YAgNiGe2 (I-4m2)

YAgNiGe2 was derived from YCuNiGe2 (I-4m2) by replacing Cu by Ag.

We optimised the atoms and lattice with plane-wave r2SCAN in our DFT code, keeping the symmetry. For comparison we relaxed it with PBEsol (our DFT code).

Computing times, on virtual CPUs of a shared AMD EPYC server
Method | k-points | One run
r2SCAN (our DFT code) | 10×10×10 | 81 s on 1 CPU
PBEsol (our DFT code) | 10×10×10 | 63 s on 1 CPU
OFR2 (VASP) | 10×10×10 | not given
r2SCAN+rVV10 (VASP) | 10×10×10 | not given
HSE06 (our DFT code) | 8×8×8 | 1.6 min on 6 CPUs
HSE03 (our DFT code) | 8×8×8 | 2.3 min on 6 CPUs
One run is the wall time to compute the 5-atom cell from scratch, at fixed geometry with those k-points, plus any analysis of its bands, orbitals and charges, which differs between methods.

The properties listed below are for a state with no moment on Ni. The plasma energy is the unscreened one, from the bands' slopes on the Fermi surface, which was sampled on a fine grid of its own, and not on the k-mesh. It is not the plasmon's energy, which is shifted by transitions between bands. Among metals that have been measured, Drude fits to optical data mostly come within 10% of such values for simple and noble metals. They are up to about 40% lower for transition metals and their compounds, and lower still for strongly correlated ones. The mean over directions is a root mean square. The resistivity is only the part that phonons cause in a perfect, ordered crystal, by the Boltzmann equation with harmonic phonons and no thermal expansion. In tests, half of 74 compounds measured 1.1 to 2 times r2SCAN's value, or 1.2 to 2.1 times PBEsol's, in part from their defects. A quarter measured more, carbides often several times as much, and a few about a third less than was computed. The mean over directions is the inverse of the mean conductivity, and is near a polycrystal's value.

Property | r2SCAN | PBEsol
Formation energy (eV/atom) | −0.474 | −0.520
Volume per atom (Å³) | 17.70 | 17.30
Resistivity from phonons at 300 K (mean over directions), in μΩ cm | 16.9 | 15.6
Drude plasma energy (mean over directions), in eV | 4.90 | 4.94

It has no band gap in r2SCAN. It has none in HSE06 or HSE03 either.

At 0 K, r2SCAN finds no imaginary vibration in a supercell of 320 atoms.

The crystal is tetragonal (I-4m2). Its primitive cell in POSCAR format:
YAgNiGe2
1.0
-4.1165 0 0
0 4.1165 0
2.0582 -2.0582 -5.2234
Ni Ag Ge Y
1 1 2 1
Direct
0.25 0.75 0.5
0.75 0.25 0.5
0.6163 0.6163 0.2327
0.3837 0.3837 0.7673
0 0 0